Relaxed structures from a DFT study of As on In's site in ZnInGaO4 (R3m); ordered model

They can include metastable forms, forms that only their symmetry keeps from distorting, and reference structures, such as a clean host or a free molecule. Many lattices were held, and may come from another functional.

A supercell with the defect (1 As, 9 Ga, 8 In, 36 O and 9 Zn atoms, charge +2), relaxed in r2SCAN:
63
Lattice="-4.9757 -8.6182 0 -9.9514 0 0 3.3171 -3.8303 -8.603" pbc="T T T"
Zn -6.625 -9.568 -8.596
Zn -1.696 -6.722 -8.571
O -1.679 -10.491 -8.115
O -4.95 -4.825 -8.115
O 1.636 -4.799 -8.085
O -8.298 -10.535 -8.038
O -4.952 -10.52 -8.025
O -3.34 -7.672 -7.977
O -0.003 -7.661 -8.047
O -6.612 -7.645 -8.025
O -1.662 -4.787 -8.047
O -6.626 -3.826 -6.256
Ga -11.612 -10.561 -6.149
Ga -8.307 -10.542 -6.059
Ga -9.958 -7.658 -6.075
O -1.659 -6.704 -6.091
Ga -8.265 -4.772 -6.136
Ga -5 -4.777 -6.148
Ga -1.659 -4.796 -6.075
Ga -4.961 -10.539 -6.047
O -9.989 -9.596 -6.016
O -6.637 -9.578 -6.035
O -3.279 -9.601 -5.976
Ga -3.314 -7.659 -6.035
Ga -6.632 -7.645 -6.047
O -8.294 -6.669 -6.012
O -4.978 -6.659 -5.975
O -3.353 -3.854 -6.015
O 0.029 -3.85 -6.012
O -9.955 -7.658 -4.117
O -3.312 -7.658 -4.098
O -6.639 -7.635 -4.064
O -1.659 -4.793 -4.117
O -8.032 -4.637 -4.065
O -5.24 -4.629 -4.052
O -6.63 -2.224 -4.051
O -3.344 -1.931 -4.071
O 0.02 -1.932 -4.064
In -13.256 -9.589 -3.069
In -9.962 -9.588 -3.07
In -8.295 -6.687 -3.075
In -4.982 -6.685 -3.069
In -9.939 -3.84 -3.075
In -3.333 -3.834 -3.07
In -6.637 -9.577 -3.006
In -11.604 -6.7 -3.05
As -6.63 -3.828 -3.041
O -11.604 -8.658 -2.031
O -8.313 -8.604 -1.989
O -4.958 -8.608 -1.994
O -9.91 -5.721 -2.005
O -3.349 -5.72 -2.031
O -6.64 -5.44 -2.049
O -8.033 -3.03 -2.049
O -5.238 -3.024 -2.026
O -1.656 -2.897 -1.989
Zn -11.601 -8.618 -0.042
Zn -8.301 -8.607 -0.018
Zn -4.977 -8.617 -0.024
Zn -6.647 -5.699 -0.024
Zn -3.314 -5.735 -0.041
Zn -8.261 -2.905 -0.025
Zn -1.654 -2.882 -0.019

A supercell with the defect (1 As, 25 Ga, 24 In, 100 O and 25 Zn atoms, charge +2), relaxed in r2SCAN:
175
Lattice="-8.2929 -4.7879 8.603 0 9.5758 8.603 -8.2929 4.7879 -8.603" pbc="T T T"
Ga -9.919 3.849 -6.151
Ga -6.666 3.849 -6.151
O -8.293 4.788 -6.226
Ga -8.293 6.666 -6.151
O -9.683 3.985 -4.046
O -6.902 3.986 -4.046
O -8.293 6.393 -4.046
In -13.268 1.916 -3.08
In -9.944 1.937 -3.059
In -6.641 1.937 -3.059
In -3.317 1.915 -3.08
In -11.588 4.783 -3.06
In -4.998 4.783 -3.059
In -9.935 7.644 -3.059
In -6.65 7.644 -3.059
In -8.293 10.533 -3.08
As -8.293 4.788 -3.028
O -11.568 2.897 -2.014
O -5.018 2.897 -2.014
O -8.293 3.182 -2.03
O -9.684 5.591 -2.03
O -6.901 5.591 -2.03
O -8.293 8.57 -2.014
Zn -9.956 0.006 0.005
Zn -6.629 0.006 0.005
Zn -11.618 2.868 -0.01
Zn -8.293 2.911 0.024
Zn -4.968 2.869 -0.01
Zn -13.265 5.739 0.005
Zn -9.918 5.727 0.024
Zn -6.667 5.727 0.024
Zn -3.32 5.739 0.005
Zn -11.602 8.619 0.005
Zn -8.293 8.627 -0.01
Zn -4.983 8.62 0.005
O -9.942 1.94 0.542
O -6.643 1.939 0.542
O -11.584 4.784 0.542
O -5.001 4.784 0.542
O -9.935 7.641 0.542
O -6.65 7.641 0.542
O -13.283 1.907 0.573
O -3.302 1.907 0.573
O -8.293 4.788 0.61
O -8.293 10.55 0.573
Ga -11.625 -0.956 2.524
Ga -8.292 -0.95 2.524
Ga -4.96 -0.956 2.524
O -9.965 0.007 2.505
O -6.62 0.007 2.505
Ga -13.293 1.901 2.543
Ga -9.958 1.918 2.538
Ga -6.627 1.918 2.539
Ga -3.292 1.901 2.543
O -11.637 2.857 2.523
O -8.293 2.866 2.532
O -4.949 2.857 2.523
Ga -14.933 4.774 2.524
Ga -11.611 4.781 2.538
Ga -4.974 4.781 2.538
Ga -1.652 4.774 2.524
O -13.269 5.73 2.505
O -9.957 5.749 2.532
O -6.628 5.749 2.532
O -3.316 5.73 2.505
Ga -13.262 7.657 2.524
Ga -9.946 7.665 2.539
Ga -6.639 7.665 2.538
Ga -3.323 7.657 2.524
O -11.596 8.627 2.505
O -8.293 8.649 2.523
O -4.988 8.627 2.505
Ga -11.601 10.546 2.524
Ga -4.984 10.546 2.524
Ga -8.292 10.563 2.543
O -13.323 -0.021 2.597
O -3.263 -0.021 2.596
O -14.972 2.837 2.596
O -1.613 2.837 2.596
Ga -8.293 4.788 2.576
O -9.942 11.549 2.596
O -6.643 11.549 2.596
O -11.638 -0.95 4.478
O -8.292 -0.944 4.473
O -4.947 -0.95 4.478
O -13.307 1.893 4.526
O -9.966 1.917 4.497
O -6.619 1.917 4.497
O -3.279 1.893 4.526
O -14.934 4.76 4.478
O -11.616 4.775 4.497
O -8.293 4.788 4.51
O -4.969 4.775 4.497
O -1.651 4.76 4.478
O -13.256 7.654 4.473
O -9.943 7.673 4.497
O -6.642 7.673 4.497
O -3.329 7.654 4.473
O -11.589 10.554 4.478
O -8.292 10.578 4.526
O -4.996 10.554 4.478
In -8.293 -2.87 5.52
In -14.924 8.617 5.52
In -1.661 8.617 5.52
In -9.959 0.004 5.553
In -6.626 0.004 5.553
In -11.612 2.871 5.586
In -8.293 2.869 5.577
In -4.973 2.871 5.586
In -13.268 5.737 5.553
In -9.954 5.748 5.577
In -6.631 5.748 5.576
In -3.317 5.737 5.553
In -11.602 8.623 5.553
In -8.292 8.621 5.586
In -4.983 8.623 5.553
O -9.964 -1.917 6.589
O -6.621 -1.917 6.589
O -11.655 0.942 6.628
O -8.293 0.945 6.626
O -4.931 0.942 6.628
O -13.304 3.8 6.628
O -9.957 3.827 6.632
O -6.629 3.827 6.632
O -3.281 3.8 6.628
O -14.935 6.693 6.589
O -11.621 6.71 6.626
O -8.292 6.709 6.632
O -4.964 6.71 6.626
O -1.65 6.693 6.589
O -13.263 9.588 6.589
O -9.942 9.623 6.628
O -6.643 9.623 6.628
O -3.322 9.588 6.589
Zn -9.956 -1.919 8.546
Zn -6.629 -1.919 8.546
Zn -14.933 6.701 8.546
Zn -1.652 6.701 8.546
Zn -13.27 9.583 8.546
Zn -3.316 9.583 8.546
Zn -8.292 0.943 8.6
Zn -9.953 3.829 8.605
Zn -6.631 3.829 8.605
Zn -11.623 6.711 8.6
Zn -8.292 6.706 8.605
Zn -4.962 6.711 8.6
O -8.293 -2.86 9.108
O -14.916 8.612 9.108
O -1.669 8.612 9.107
O -9.958 -0.033 9.167
O -6.627 -0.033 9.167
O -11.621 2.867 9.159
O -8.292 2.86 9.152
O -4.964 2.866 9.159
O -13.3 5.757 9.167
O -9.963 5.752 9.152
O -6.622 5.752 9.152
O -3.285 5.756 9.167
O -11.635 8.641 9.167
O -8.293 8.631 9.159
O -4.95 8.641 9.167
O -8.292 0.947 11.109
Ga -8.292 2.871 11.115
O -9.956 3.828 11.103
O -6.629 3.828 11.103
Ga -9.953 5.747 11.115
Ga -6.632 5.747 11.115
O -11.619 6.709 11.109
O -8.292 6.709 11.103
O -4.966 6.709 11.109
O -8.292 2.868 13.064
O -9.955 5.748 13.064
O -6.63 5.748 13.064
O -8.293 4.788 15.181
Zn -8.293 4.788 17.137

A supercell with the defect (1 As, 9 Ga, 8 In, 36 O and 9 Zn atoms, charge +2), relaxed in HSE06:
63
Lattice="-4.9688 -8.6062 0 -9.9376 0 0 3.3125 -3.825 -8.6122" pbc="T T T"
Zn -1.694 -6.714 -8.586
O -1.674 -10.48 -8.124
O -0.001 -7.651 -8.051
O -4.945 -4.815 -8.124
O -1.659 -4.78 -8.05
O 1.639 -4.79 -8.093
O -8.285 -10.52 -8.043
O -4.947 -10.506 -8.03
O -3.334 -7.661 -7.977
O -6.604 -7.636 -8.031
O -6.615 -3.82 -6.252
Ga -11.594 -10.547 -6.166
Ga -4.993 -4.768 -6.166
Ga -8.296 -10.528 -6.068
Ga -4.952 -10.526 -6.056
Ga -9.943 -7.646 -6.082
Ga -6.623 -7.633 -6.056
O -1.654 -6.694 -6.091
Ga -8.251 -4.764 -6.15
Ga -1.656 -4.789 -6.082
O -9.976 -9.585 -6.023
O -6.627 -9.564 -6.034
O -3.271 -9.591 -5.986
Ga -3.308 -7.648 -6.04
O -8.281 -6.656 -6.019
O -4.972 -6.645 -5.986
O -3.351 -3.848 -6.023
O 0.033 -3.845 -6.019
O -9.938 -7.649 -4.125
O -6.629 -7.621 -4.069
O -3.309 -7.649 -4.108
O -1.655 -4.783 -4.125
O -8.014 -4.627 -4.063
O -3.342 -1.929 -4.075
O 0.024 -1.931 -4.069
O -5.236 -4.62 -4.048
O -6.619 -2.225 -4.048
In -13.235 -9.577 -3.082
In -9.948 -9.574 -3.083
In -11.586 -6.69 -3.072
In -8.282 -6.676 -3.088
In -4.974 -6.674 -3.083
In -9.923 -3.834 -3.088
In -3.328 -3.828 -3.083
In -6.626 -9.563 -3.022
As -6.619 -3.822 -3.049
O -11.587 -8.644 -2.053
O -3.342 -5.713 -2.053
O -6.63 -5.428 -2.063
O -8.017 -3.028 -2.063
O -8.299 -8.592 -2.007
O -4.95 -8.595 -2.017
O -9.895 -5.713 -2.029
O -5.233 -3.022 -2.04
O -1.653 -2.891 -2.007
Zn -11.582 -8.605 -0.054
Zn -3.307 -5.726 -0.054
Zn -8.288 -8.596 -0.029
Zn -4.969 -8.605 -0.041
Zn -9.928 -5.731 -0.006
Zn -6.638 -5.69 -0.029
Zn -8.248 -2.902 -0.03
Zn -1.651 -2.878 -0.029

A supercell with the defect (1 As, 9 Ga, 8 In, 36 O and 9 Zn atoms, charge +2), relaxed in PBEsol:
63
Lattice="-4.9748 -8.6167 0 -9.9497 0 0 3.3166 -3.8296 -8.5971" pbc="T T T"
Zn -6.623 -9.567 -8.596
Zn -1.693 -6.72 -8.567
O -1.676 -10.491 -8.118
O -4.95 -4.821 -8.118
O 1.638 -4.797 -8.089
O -8.296 -10.533 -8.041
O -4.952 -10.52 -8.029
O -3.339 -7.67 -7.98
O 0 -7.66 -8.05
O -6.612 -7.643 -8.029
O -1.66 -4.784 -8.05
O -6.623 -3.825 -6.255
Ga -11.608 -10.557 -6.154
Ga -4.996 -4.776 -6.153
Ga -8.305 -10.54 -6.061
Ga -4.959 -10.538 -6.05
Ga -9.955 -7.656 -6.077
Ga -6.63 -7.643 -6.05
O -1.657 -6.703 -6.097
Ga -8.263 -4.772 -6.14
Ga -1.657 -4.795 -6.076
O -9.986 -9.594 -6.017
O -6.634 -9.576 -6.04
O -3.277 -9.599 -5.979
Ga -3.312 -7.658 -6.035
O -8.292 -6.668 -6.013
O -4.976 -6.657 -5.978
O -3.351 -3.853 -6.017
O 0.03 -3.849 -6.013
O -9.953 -7.657 -4.118
O -3.31 -7.656 -4.099
O -6.637 -7.635 -4.066
O -1.658 -4.792 -4.118
O -8.039 -4.642 -4.067
O -5.227 -4.634 -4.055
O -6.627 -2.211 -4.055
O -3.34 -1.929 -4.072
O 0.02 -1.93 -4.066
In -13.253 -9.587 -3.07
In -9.959 -9.584 -3.071
In -11.6 -6.698 -3.051
In -8.293 -6.686 -3.076
In -4.979 -6.684 -3.071
In -9.937 -3.839 -3.077
In -3.329 -3.832 -3.071
In -6.634 -9.575 -3.009
As -6.627 -3.826 -3.04
O -11.601 -8.653 -2.032
O -8.31 -8.602 -1.992
O -4.955 -8.605 -1.999
O -9.909 -5.721 -2.006
O -3.345 -5.721 -2.032
O -6.638 -5.452 -2.044
O -8.042 -3.022 -2.044
O -5.224 -3.016 -2.02
O -1.654 -2.895 -1.992
Zn -11.597 -8.615 -0.047
Zn -8.298 -8.606 -0.025
Zn -4.975 -8.615 -0.032
Zn -6.646 -5.7 -0.025
Zn -3.311 -5.733 -0.047
Zn -8.261 -2.903 -0.026
Zn -1.653 -2.881 -0.025
